Computed properties of BaSr2Ta3O9 (Cmmm)

BaSr2Ta3O9 was built from BaSr2Ru3O9 (Cmmm; itself made from SrRuO3 by substitution) by replacing Ru by Ta.

Method
The geometry is from PBE (VASP, 520 eV cutoff) under symmetry constraints. Values from the machine-learned potential MACE-MPA-0 follow a separate relaxation.

Computing times, on virtual CPUs of a shared server
Method | k-points | Work | Runs | Total CPU time
PBE (VASP) | 6×6×7 | 5 cells of 15 atoms, relaxed | 27 | 9.9 h
TPSS (VASP) | 6×6×7 | 2 cells of 15 atoms, fixed geometry | 9 | 3.2 h
MACE-MPA-0 | n/a | 5 cells of 15 atoms, relaxed, some with phonons and elastic constants | 136 | 1.5 min
This crystal was computed as one of a series. A total includes any relaxation, mostly from another method's geometry, and further runs for band edges, spin states, other properties or references, whose cells and meshes can differ.

The density of states is a broadened average over interpolated bands, and can be 20% or more from the value at the Fermi level itself.

Structure
The crystal is orthorhombic (Cmmm). Its primitive cell in POSCAR format:
BaSr2Ta3O9
1.0
-8.6559 0 2.8896
8.6559 0 2.8896
0 4.0808 0
O Sr Ta Ba
9 2 3 1
Direct
0.5 0 0
0.6612 0.8314 0
0.8309 0.1691 0.5
0.8314 0.6612 0
0 0.5 0
0.1691 0.8309 0.5
0.1686 0.3388 0
0.3388 0.1686 0
0.5 0.5 0.5
0.3331 0.6669 0.5
0.6669 0.3331 0.5
0.8324 0.1676 0
0.1676 0.8324 0
0.5 0.5 0
0 0 0.5

Properties
Property | PBE | MACE-MPA-0
Formation energy (eV/atom) | −2.882 | −3.008
Volume per atom (Å³) | 13.61 | 13.63
Bulk modulus (GPa) | n/a | 175
Density of states within 0.4 eV of E_F (states/eV per atom) | 0.24 | n/a

It has no band gap in PBE, and the states at the Fermi level are mainly Ta d.

Stability
At 0 K, MACE-MPA-0 finds no imaginary vibration in a supercell of 60 atoms.